Relaxed structures: C3H3BrN2S3

Biaxial strain was applied to C3H3BrN2S3 in the (001) plane. Positive strain is tensile. The atoms and the rest of the lattice relaxed, so that the only stress is the imposed one.

C3H3BrN2S3 (P21/m), relaxed in r2SCAN+D3(BJ):
{"group": "P2_1/m", "cell": {"a": 7.03, "b": 6.806, "c": 8.292, "beta": 99.87}, "sites": [["Br", "2e", 0.4402, 0.75, 0.3732], ["C", "2e", 0.0208, 0.75, 0.3128], ["C", "2e", 0.1969, 0.75, 0.4269], ["C", "2e", 0.2346, 0.25, 0.9702], ["H", "2e", 0.2503, 0.25, 0.103], ["H", "4f", 0.299, 0.1177, 0.9291], ["N", "2e", 0.1363, 0.25, 0.6194], ["N", "2e", 0.1688, 0.75, 0.583], ["S", "2e", 0.0215, 0.75, 0.1047], ["S", "2e", 0.0755, 0.25, 0.4201], ["S", "2e", 0.3269, 0.75, 0.7581]]}

C3H3BrN2S3 (P21/m), -0.5% biaxial strain in the (001) plane, relaxed in r2SCAN+D3(BJ):
{"group": "P2_1/m", "cell": {"a": 6.994, "b": 6.769, "c": 8.313, "beta": 99.8}, "sites": [["Br", "2e", 0.4405, 0.75, 0.3733], ["C", "2e", 0.0193, 0.75, 0.3122], ["C", "2e", 0.1958, 0.75, 0.4264], ["C", "2e", 0.2355, 0.25, 0.9711], ["H", "2e", 0.2501, 0.25, 0.1034], ["H", "4f", 0.3006, 0.1169, 0.9304], ["N", "2e", 0.139, 0.25, 0.6207], ["N", "2e", 0.1666, 0.75, 0.5819], ["S", "2e", 0.0215, 0.75, 0.1048], ["S", "2e", 0.0791, 0.25, 0.4218], ["S", "2e", 0.3246, 0.75, 0.757]]}

C3H3BrN2S3 (P21/m), -0.5% biaxial strain in the (001) plane, relaxed in rVV10:
{"group": "P2_1/m", "cell": {"a": 6.973, "b": 6.73, "c": 8.224, "beta": 99.48}, "sites": [["Br", "2e", 0.4429, 0.75, 0.375], ["C", "2e", 0.0169, 0.75, 0.3155], ["C", "2e", 0.1942, 0.75, 0.4311], ["C", "2e", 0.2383, 0.25, 0.9743], ["H", "2e", 0.2514, 0.25, 0.1088], ["H", "4f", 0.3042, 0.115, 0.9332], ["N", "2e", 0.1439, 0.25, 0.6169], ["N", "2e", 0.1659, 0.75, 0.5896], ["S", "2e", 0.0217, 0.75, 0.1041], ["S", "2e", 0.085, 0.25, 0.4129], ["S", "2e", 0.3273, 0.75, 0.7671]]}

C3H3BrN2S3 (P21/m), -1% biaxial strain in the (001) plane, relaxed in r2SCAN+D3(BJ):
{"group": "P2_1/m", "cell": {"a": 6.958, "b": 6.735, "c": 8.33, "beta": 99.67}, "sites": [["Br", "2e", 0.443, 0.75, 0.3737], ["C", "2e", 0.0203, 0.75, 0.3116], ["C", "2e", 0.1967, 0.75, 0.4261], ["C", "2e", 0.2336, 0.25, 0.972], ["H", "2e", 0.247, 0.25, 0.1039], ["H", "4f", 0.2994, 0.1163, 0.9317], ["N", "2e", 0.1395, 0.25, 0.6221], ["N", "2e", 0.1661, 0.75, 0.5809], ["S", "2e", 0.0243, 0.75, 0.1048], ["S", "2e", 0.0809, 0.25, 0.4237], ["S", "2e", 0.3235, 0.75, 0.7561]]}

C3H3BrN2S3 (P21/m), -1% biaxial strain in the (001) plane, relaxed in rVV10:
{"group": "P2_1/m", "cell": {"a": 6.937, "b": 6.696, "c": 8.244, "beta": 99.37}, "sites": [["Br", "2e", 0.445, 0.75, 0.3748], ["C", "2e", 0.0173, 0.75, 0.3148], ["C", "2e", 0.1949, 0.75, 0.4305], ["C", "2e", 0.2375, 0.25, 0.9747], ["H", "2e", 0.2497, 0.25, 0.1088], ["H", "4f", 0.304, 0.1143, 0.934], ["N", "2e", 0.1446, 0.25, 0.6181], ["N", "2e", 0.1655, 0.75, 0.5884], ["S", "2e", 0.0235, 0.75, 0.1042], ["S", "2e", 0.0866, 0.25, 0.4146], ["S", "2e", 0.3267, 0.75, 0.7657]]}

C3H3BrN2S3 (P21/m), -1.5% biaxial strain in the (001) plane, relaxed in r2SCAN+D3(BJ):
{"group": "P2_1/m", "cell": {"a": 6.923, "b": 6.701, "c": 8.346, "beta": 99.52}, "sites": [["Br", "2e", 0.4435, 0.75, 0.3737], ["C", "2e", 0.0192, 0.75, 0.3114], ["C", "2e", 0.1959, 0.75, 0.4258], ["C", "2e", 0.2342, 0.25, 0.9722], ["H", "2e", 0.2466, 0.25, 0.1038], ["H", "4f", 0.3006, 0.1156, 0.9322], ["N", "2e", 0.1416, 0.25, 0.6227], ["N", "2e", 0.1643, 0.75, 0.5802], ["S", "2e", 0.0246, 0.75, 0.1052], ["S", "2e", 0.0839, 0.25, 0.4247], ["S", "2e", 0.3217, 0.75, 0.7552]]}

C3H3BrN2S3 (P21/m), -1.5% biaxial strain in the (001) plane, relaxed in rVV10:
{"group": "P2_1/m", "cell": {"a": 6.902, "b": 6.662, "c": 8.264, "beta": 99.24}, "sites": [["Br", "2e", 0.4464, 0.75, 0.3747], ["C", "2e", 0.0173, 0.75, 0.3143], ["C", "2e", 0.195, 0.75, 0.43], ["C", "2e", 0.2372, 0.25, 0.9752], ["H", "2e", 0.2484, 0.25, 0.1088], ["H", "4f", 0.3044, 0.1136, 0.9347], ["N", "2e", 0.1458, 0.25, 0.6191], ["N", "2e", 0.1646, 0.75, 0.5873], ["S", "2e", 0.0247, 0.75, 0.1043], ["S", "2e", 0.0888, 0.25, 0.4161], ["S", "2e", 0.3257, 0.75, 0.7645]]}

C3H3BrN2S3 (P21/m), -1.5% biaxial strain in the (001) plane, relaxed in r2SCAN+rVV10:
{"group": "P2_1/m", "cell": {"a": 6.899, "b": 6.628, "c": 8.336, "beta": 99.48}, "sites": [["Br", "2e", 0.4446, 0.75, 0.373], ["C", "2e", 0.0192, 0.75, 0.3104], ["C", "2e", 0.196, 0.75, 0.4252], ["C", "2e", 0.234, 0.25, 0.974], ["H", "2e", 0.2458, 0.25, 0.1058], ["H", "4f", 0.3009, 0.1139, 0.9341], ["N", "2e", 0.1426, 0.25, 0.624], ["N", "2e", 0.164, 0.75, 0.5796], ["S", "2e", 0.0256, 0.75, 0.1042], ["S", "2e", 0.0851, 0.25, 0.4256], ["S", "2e", 0.3216, 0.75, 0.755]]}

C3H3BrN2S3 (P21/m), -1.5% biaxial strain in the (001) plane, other dimensions held, relaxed in r2SCAN+D3(BJ):
{"group": "P2_1/m", "cell": {"a": 6.924, "b": 6.701, "c": 8.294, "beta": 99.82}, "sites": [["Br", "2e", 0.4511, 0.75, 0.3732], ["C", "2e", 0.0265, 0.75, 0.3103], ["C", "2e", 0.2038, 0.75, 0.4257], ["C", "2e", 0.229, 0.25, 0.9745], ["H", "2e", 0.2429, 0.25, 0.107], ["H", "4f", 0.2951, 0.1155, 0.9341], ["N", "2e", 0.1341, 0.25, 0.6236], ["N", "2e", 0.1729, 0.75, 0.5811], ["S", "2e", 0.0303, 0.75, 0.1027], ["S", "2e", 0.0753, 0.25, 0.4241], ["S", "2e", 0.3308, 0.75, 0.7575]]}

C3H3BrN2S3 (P21/m), -1.5% biaxial strain in the (001) plane, other dimensions held, relaxed in rVV10:
{"group": "P2_1/m", "cell": {"a": 6.903, "b": 6.662, "c": 8.207, "beta": 99.5}, "sites": [["Br", "2e", 0.4587, 0.75, 0.3742], ["C", "2e", 0.0293, 0.75, 0.3132], ["C", "2e", 0.2076, 0.75, 0.4299], ["C", "2e", 0.2277, 0.25, 0.9769], ["H", "2e", 0.2409, 0.25, 0.1117], ["H", "4f", 0.2944, 0.1136, 0.9359], ["N", "2e", 0.1336, 0.25, 0.62], ["N", "2e", 0.1777, 0.75, 0.5883], ["S", "2e", 0.0348, 0.75, 0.1016], ["S", "2e", 0.0755, 0.25, 0.4154], ["S", "2e", 0.3389, 0.75, 0.7672]]}
